Relaxed structures: AuAsTe

Films of AuAsTe with (001) faces were cut to different thicknesses. Each has the bulk's composition, and bare surfaces. Indices refer to the conventional cell of the ordered crystal (C2/m). The in-plane lattice was held at the bulk's, and all atoms relaxed.

The (001) surface of AuAsTe (C2/m), 6.6 Å film, relaxed in r2SCAN (VASP):
6
Lattice="3.8581 0 0 -1.929 5.9036 0 0 0 17.5295" pbc="T T F"
Te 0 1.431 6.392
Au 1.929 4.778 7.267
As 1.929 2.42 8.011
As 0 5.193 9.519
Au 0 2.835 10.263
Te 0 0.278 11.137

The (001) surface of AuAsTe (C2/m), 6.6 Å film, relaxed in PBEsol (VASP):
6
Lattice="3.7671 0 0 -1.8836 5.9303 0 0 0 17.5295" pbc="T T F"
Te 0 1.41 6.436
Au 1.884 4.787 7.321
As 1.884 2.417 8.095
As 0 5.23 9.435
Au 0 2.861 10.208
Te 0 0.307 11.094

The (001) surface of AuAsTe (C2/m), 19.7 Å film, relaxed in r2SCAN (VASP):
18
Lattice="3.8581 0 0 -1.929 5.9036 0 0 0 30.6336" pbc="T T F"
Te 0 1.491 6.108
Au 1.929 4.854 7.008
As 1.929 2.479 7.749
As 0 5.144 9.11
Au 0 2.831 9.991
Te 0 0.247 10.758
Te 0 3.21 13.052
Au 0 0.629 13.809
As 1.929 4.214 14.722
As 1.929 0.915 15.912
Au 0 4.499 16.825
Te 0 1.918 17.582
Te 0 4.881 19.876
Au 0 2.298 20.643
As 1.929 5.888 21.523
As 1.929 2.65 22.885
Au 1.929 0.274 23.626
Te 0 3.637 24.525

The (001) surface of AuAsTe (C2/m), 19.7 Å film, relaxed in PBEsol (VASP):
18
Lattice="3.7671 0 0 -1.8836 5.9303 0 0 0 30.6336" pbc="T T F"
Te 0 1.502 6.401
Au 1.884 4.921 7.317
As 1.884 2.533 8.09
As 0 5.142 9.292
Au 0 2.835 10.216
Te 0 0.266 10.987
Te 0 3.213 13.073
Au 0 0.649 13.825
As 1.884 4.268 14.799
As 1.884 0.884 15.835
Au 0 4.503 16.808
Te 0 1.939 17.56
Te 0 4.886 19.647
Au 0 2.316 20.418
As 0 0.01 21.342
As 1.884 2.619 22.544
Au 1.884 0.23 23.317
Te 0 3.65 24.233
